Relaxed structures: Ti2AlC

In Ti2AlC, one Ti atom in 16 was replaced by Cd, Sn or Sb. All runs used one cell of 32 atoms, in which the atoms and the lattice relaxed.

Cd substituting for Ti in Ti2AlC (P63/mmc), 1 in 16, relaxed in r2SCAN (VASP):
{"group": "P3m1", "cell": {"a": 6.133, "c": 13.8}, "sites": [["Al", "1a", 0, 0, 0.2498], ["Al", "1c", "2/3", "1/3", 0.7501], ["Al", "3d", 0.0047, 0.5023, 0.2486], ["Al", "3d", 0.1776, 0.3551, 0.7544], ["C", "1b", "1/3", "2/3", 0.0008], ["C", "1b", "1/3", "2/3", 0.4989], ["C", "3d", 0.3335, 0.1667, 0.0006], ["C", "3d", 0.3481, 0.1741, 0.4927], ["Cd", "1a", 0, 0, 0.608], ["Ti", "1a", 0, 0, 0.9176], ["Ti", "1c", "2/3", "1/3", 0.0842], ["Ti", "1c", "2/3", "1/3", 0.4096], ["Ti", "3d", 0.1643, 0.3285, 0.4164], ["Ti", "3d", 0.1668, 0.3335, 0.0834], ["Ti", "3d", 0.5003, 0.0005, 0.9171], ["Ti", "3d", 0.5013, 0.0027, 0.5806]]}

Cd substituting for Ti in Ti2AlC (P63/mmc), 1 in 16, relaxed in PBEsol (VASP):
{"group": "P3m1", "cell": {"a": 6.092, "c": 13.722}, "sites": [["Al", "1a", 0, 0, 0.25], ["Al", "1c", "2/3", "1/3", 0.7498], ["Al", "3d", 0.0042, 0.5021, 0.2487], ["Al", "3d", 0.1764, 0.3527, 0.7546], ["C", "1b", "1/3", "2/3", 0.0006], ["C", "1b", "1/3", "2/3", 0.4989], ["C", "3d", 0.3336, 0.1668, 0.0007], ["C", "3d", 0.3479, 0.174, 0.4928], ["Cd", "1a", 0, 0, 0.606], ["Ti", "1a", 0, 0, 0.9183], ["Ti", "1c", "2/3", "1/3", 0.0839], ["Ti", "1c", "2/3", "1/3", 0.4099], ["Ti", "3d", 0.1645, 0.329, 0.4166], ["Ti", "3d", 0.1668, 0.3336, 0.0831], ["Ti", "3d", 0.5005, 0.001, 0.9175], ["Ti", "3d", 0.5013, 0.0026, 0.5802]]}

Cd substituting for Ti in Ti2AlC (P63/mmc), 1 in 16, relaxed in BEEF-vdW (VASP):
{"group": "P3m1", "cell": {"a": 6.149, "c": 13.825}, "sites": [["Al", "1a", 0, 0, 0.2497], ["Al", "1c", "2/3", "1/3", 0.75], ["Al", "3d", 0.005, 0.5025, 0.2485], ["Al", "3d", 0.1782, 0.3563, 0.755], ["C", "1b", "1/3", "2/3", 0.0009], ["C", "1b", "1/3", "2/3", 0.4987], ["C", "3d", 0.3334, 0.1667, 0.0008], ["C", "3d", 0.3483, 0.1741, 0.4922], ["Cd", "1a", 0, 0, 0.6082], ["Ti", "1a", 0, 0, 0.9178], ["Ti", "1c", "2/3", "1/3", 0.0844], ["Ti", "1c", "2/3", "1/3", 0.4091], ["Ti", "3d", 0.1645, 0.329, 0.416], ["Ti", "3d", 0.1668, 0.3335, 0.0835], ["Ti", "3d", 0.5005, 0.0009, 0.9174], ["Ti", "3d", 0.5015, 0.0029, 0.5802]]}

Sn substituting for Ti in Ti2AlC (P63/mmc), 1 in 16, relaxed in r2SCAN (VASP):
{"group": "P3m1", "cell": {"a": 6.136, "c": 13.746}, "sites": [["Al", "1a", 0, 0, 0.2499], ["Al", "1c", "2/3", "1/3", 0.7487], ["Al", "3d", 0.002, 0.501, 0.2487], ["Al", "3d", 0.1785, 0.3571, 0.7556], ["C", "1b", "1/3", "2/3", 0.0006], ["C", "1b", "1/3", "2/3", 0.4983], ["C", "3d", 0.3334, 0.1667, 0.0003], ["C", "3d", 0.3444, 0.1722, 0.4938], ["Sn", "1a", 0, 0, 0.6019], ["Ti", "1a", 0, 0, 0.9174], ["Ti", "1c", "2/3", "1/3", 0.0842], ["Ti", "1c", "2/3", "1/3", 0.4112], ["Ti", "3d", 0.1658, 0.3316, 0.4156], ["Ti", "3d", 0.1668, 0.3336, 0.0836], ["Ti", "3d", 0.5003, 0.0006, 0.5817], ["Ti", "3d", 0.5007, 0.0014, 0.9166]]}

Sn substituting for Ti in Ti2AlC (P63/mmc), 1 in 16, relaxed in PBEsol (VASP):
{"group": "P3m1", "cell": {"a": 6.098, "c": 13.675}, "sites": [["Al", "1a", 0, 0, 0.2499], ["Al", "1c", "2/3", "1/3", 0.7485], ["Al", "3d", 0.0024, 0.5012, 0.2487], ["Al", "3d", 0.1779, 0.3558, 0.756], ["C", "1b", "1/3", "2/3", 0.0004], ["C", "1b", "1/3", "2/3", 0.4983], ["C", "3d", 0.3335, 0.1668, 0.0005], ["C", "3d", 0.3449, 0.1725, 0.4936], ["Sn", "1a", 0, 0, 0.6008], ["Ti", "1a", 0, 0, 0.918], ["Ti", "1c", "2/3", "1/3", 0.084], ["Ti", "1c", "2/3", "1/3", 0.4113], ["Ti", "3d", 0.166, 0.3321, 0.4159], ["Ti", "3d", 0.1669, 0.3337, 0.0832], ["Ti", "3d", 0.5003, 0.0005, 0.5812], ["Ti", "3d", 0.5009, 0.0017, 0.9171]]}

Sn substituting for Ti in Ti2AlC (P63/mmc), 1 in 16, relaxed in BEEF-vdW (VASP):
{"group": "P3m1", "cell": {"a": 6.152, "c": 13.77}, "sites": [["Al", "1a", 0, 0, 0.2498], ["Al", "1c", "2/3", "1/3", 0.7486], ["Al", "3d", 0.0025, 0.5013, 0.2486], ["Al", "3d", 0.1789, 0.3579, 0.7561], ["C", "1b", "1/3", "2/3", 0.0006], ["C", "1b", "1/3", "2/3", 0.4982], ["C", "3d", 0.3334, 0.1667, 0.0005], ["C", "3d", 0.3447, 0.1723, 0.4934], ["Sn", "1a", 0, 0, 0.6022], ["Ti", "1a", 0, 0, 0.9175], ["Ti", "1c", "2/3", "1/3", 0.0844], ["Ti", "1c", "2/3", "1/3", 0.4108], ["Ti", "3d", 0.166, 0.332, 0.4154], ["Ti", "3d", 0.1668, 0.3336, 0.0836], ["Ti", "3d", 0.5004, 0.0007, 0.5815], ["Ti", "3d", 0.5009, 0.0018, 0.9168]]}

Sb substituting for Ti in Ti2AlC (P63/mmc), 1 in 16, relaxed in r2SCAN (VASP):
{"group": "P3m1", "cell": {"a": 6.129, "c": 13.77}, "sites": [["Al", "1a", 0, 0, 0.2495], ["Al", "1c", "2/3", "1/3", 0.7486], ["Al", "3d", 0.0021, 0.5011, 0.2486], ["Al", "3d", 0.179, 0.358, 0.7569], ["C", "1b", "1/3", "2/3", 0.0011], ["C", "1b", "1/3", "2/3", 0.4978], ["C", "3d", 0.3334, 0.1667, 0.0004], ["C", "3d", 0.3429, 0.1715, 0.4933], ["Sb", "1a", 0, 0, 0.6025], ["Ti", "1a", 0, 0, 0.9165], ["Ti", "1c", "2/3", "1/3", 0.0845], ["Ti", "1c", "2/3", "1/3", 0.4114], ["Ti", "3d", 0.1664, 0.3327, 0.4147], ["Ti", "3d", 0.1667, 0.3333, 0.0837], ["Ti", "3d", 0.5, 0.0001, 0.5817], ["Ti", "3d", 0.5009, 0.0018, 0.9168]]}

Sb substituting for Ti in Ti2AlC (P63/mmc), 1 in 16, relaxed in PBEsol (VASP):
{"group": "P3m1", "cell": {"a": 6.09, "c": 13.704}, "sites": [["Al", "1a", 0, 0, 0.2495], ["Al", "1c", "2/3", "1/3", 0.7486], ["Al", "3d", 0.0023, 0.5011, 0.2485], ["Al", "3d", 0.1782, 0.3564, 0.7574], ["C", "1b", "1/3", "2/3", 0.001], ["C", "1b", "1/3", "2/3", 0.4977], ["C", "3d", 0.3334, 0.1667, 0.0005], ["C", "3d", 0.3436, 0.1718, 0.4931], ["Sb", "1a", 0, 0, 0.601], ["Ti", "1a", 0, 0, 0.9171], ["Ti", "1c", "2/3", "1/3", 0.0841], ["Ti", "1c", "2/3", "1/3", 0.4114], ["Ti", "3d", 0.0002, 0.5001, 0.5811], ["Ti", "3d", 0.1666, 0.3332, 0.4149], ["Ti", "3d", 0.1667, 0.3334, 0.0834], ["Ti", "3d", 0.501, 0.0019, 0.9175]]}

Sb substituting for Ti in Ti2AlC (P63/mmc), 1 in 16, relaxed in BEEF-vdW (VASP):
{"group": "P3m1", "cell": {"a": 6.143, "c": 13.805}, "sites": [["Al", "1a", 0, 0, 0.2494], ["Al", "1c", "2/3", "1/3", 0.7487], ["Al", "3d", 0.0024, 0.5012, 0.2484], ["Al", "3d", 0.1792, 0.3583, 0.7575], ["C", "1b", "1/3", "2/3", 0.0012], ["C", "1b", "1/3", "2/3", 0.4976], ["C", "3d", 0.3333, 0.1667, 0.0006], ["C", "3d", 0.3433, 0.1716, 0.4928], ["Sb", "1a", 0, 0, 0.6025], ["Ti", "1a", 0, 0, 0.9166], ["Ti", "1c", "2/3", "1/3", 0.0846], ["Ti", "1c", "2/3", "1/3", 0.4109], ["Ti", "3d", 0.1665, 0.333, 0.4144], ["Ti", "3d", 0.1667, 0.3333, 0.0838], ["Ti", "3d", 0.5001, 0.0001, 0.5813], ["Ti", "3d", 0.501, 0.002, 0.9173]]}
